Crystal record: Pd3Ag2Hg2 (C2/c)

This crystal was modelled from Pd3Ag4 (Immm) by replacing 50% of the Ag by Hg in an ordered pattern.

VASP relaxed the cell in r2SCAN, with PBE PAW potentials (Pd, Ag, Hg), a 450 eV cutoff, Gaussian smearing of 0.1 eV. A copy was also relaxed with PBEsol (VASP), the machine-learned potential PET-MAD-S 1.6 and BEEF-vdW (VASP).

Computing times, on virtual CPUs of a shared AMD EPYC server
Method | k-points | One run
r2SCAN (VASP) | 7×7×7 | 3.6 min on 16 CPUs
PBEsol (VASP) | 7×7×7 | 2.8 min on 12 CPUs
BEEF-vdW (VASP) | 7×7×7 | 3.6 min on 16 CPUs
PET-MAD-S 1.6 | n/a | under 1 s on 1 CPU
One run is the wall time to compute the 14-atom cell from scratch, at fixed geometry with those k-points, plus any analysis of its bands, orbitals and charges, which differs between methods.

BEEF-vdW is a GGA with nonlocal correlation for dispersion forces, fitted with surface chemistry in mind. The density of states is a broadened average over interpolated bands, and can be 20% or more from the value at the Fermi level itself.

Property | Method and value
Formation energy (eV/atom) | r2SCAN gives −0.135, PBEsol gives −0.141, PET-MAD-S 1.6 gives −0.153, BEEF-vdW gives −0.064
Volume per atom (Å³) | r2SCAN gives 17.21, PBEsol gives 16.58, PET-MAD-S 1.6 gives 17.14, BEEF-vdW gives 18.34
Bulk modulus (GPa) | PET-MAD-S 1.6 gives 117
Density of states within 0.4 eV of E_F (states/eV per atom) | r2SCAN gives 0.30, PBEsol gives 0.34, BEEF-vdW gives 0.32

It has no band gap in r2SCAN.

At 0 K, PET-MAD-S 1.6 finds no imaginary vibration in a supercell of 56 atoms.

Monoclinic, C2/c (No. 15), with a = 4.825 Å, b = 21.218 Å, c = 4.835 Å, β = 103.2°
Pd 4e (0, 0.2500, 3/4), 4e (0, 0.1094, 3/4), 4e (0, 0.6091, 1/4)
Hg 4e (0, 0.0417, 1/4), 4e (0, 0.3207, 1/4)
Ag 4e (0, 0.4639, 1/4), 4e (0, 0.1805, 1/4)